Computed properties of Hf2SnSTe4Se (P1)

Hf2SnSTe4Se was built from Hf2SnSSe5 (Cm; itself made from HfSe2 by substitution) by replacing 80% of the Se by Te in an ordered pattern.

Structure relaxed by rVV10 in our DFT code. Also run on that structure: mTASK (VASP). Relaxed separately: r2SCAN+D3(BJ) (our DFT code).

Computing times, on virtual CPUs of a shared AMD EPYC server
Method | k-points | One run
rVV10 (our DFT code) | 6×6×6 | 2 min on 2 CPUs
mTASK (VASP) | 6×6×6 | not given
r2SCAN+D3(BJ) (our DFT code) | 6×6×6 | 2.2 min on 2 CPUs
N12-SX (VASP) | 3×3×3 | not given
HSE06+D3(BJ) (VASP) | 3×3×3 | not given
One run is the wall time to compute the 9-atom cell from scratch, at fixed geometry with those k-points, plus any analysis of its bands, orbitals and charges, which differs between methods.

The formation energy's elemental references include the S8 molecule. mTASK is a more strongly nonlocal form of the meta-GGA TASK, made for the gaps of low-dimensional materials. The density of states is a broadened average over interpolated bands, and can be 20% or more from the value at the Fermi level itself. The geometry comes from the rVV10 functional, which tends to make lattice constants too large, by up to about 3%.

Property | Method and value
Formation energy (eV/atom) | rVV10 gives −0.693, r2SCAN+D3(BJ) gives −0.849
Volume per atom (Å³) | rVV10 gives 30.70, r2SCAN+D3(BJ) gives 30.17
Bulk modulus (GPa) | r2SCAN+D3(BJ) gives 23
Density of states within 0.4 eV of E_F (states/eV per atom) | rVV10 gives 0.48, mTASK gives 0.32, r2SCAN+D3(BJ) gives 0.32

It has no band gap in rVV10, and the states at the Fermi level are mainly Te p.

At 0 K, r2SCAN+D3(BJ) finds no imaginary vibration at the zone centre. Its rVV10 energy of mixing from Hf2SnSSe5 and Hf2SnSTe5 in the Cm structure is +4 meV/atom.

data_Hf2SnSTe4Se
_symmetry_space_group_name_H-M 'P1'
_symmetry_Int_Tables_number 1
_cell_length_a 6.269
_cell_length_b 6.958
_cell_length_c 7.215
_cell_angle_alpha 61.41
_cell_angle_beta 88.72
_cell_angle_gamma 88.48
loop_
_atom_site_label
_atom_site_fract_x
_atom_site_fract_y
_atom_site_fract_z
S1 0.779 0.9717 0.0284
Te1 0.7267 0.7054 0.6666
Te2 0.2645 0.962 0.6614
Te3 0.7129 0.3322 0.3241
Te4 0.286 0.6772 0.3189
Se1 0.2397 0.3362 0.0191
Sn1 0.0051 0.3365 0.6668
Hf1 0.9918 0.6593 0.0296
Hf2 0.9942 0.0194 0.2851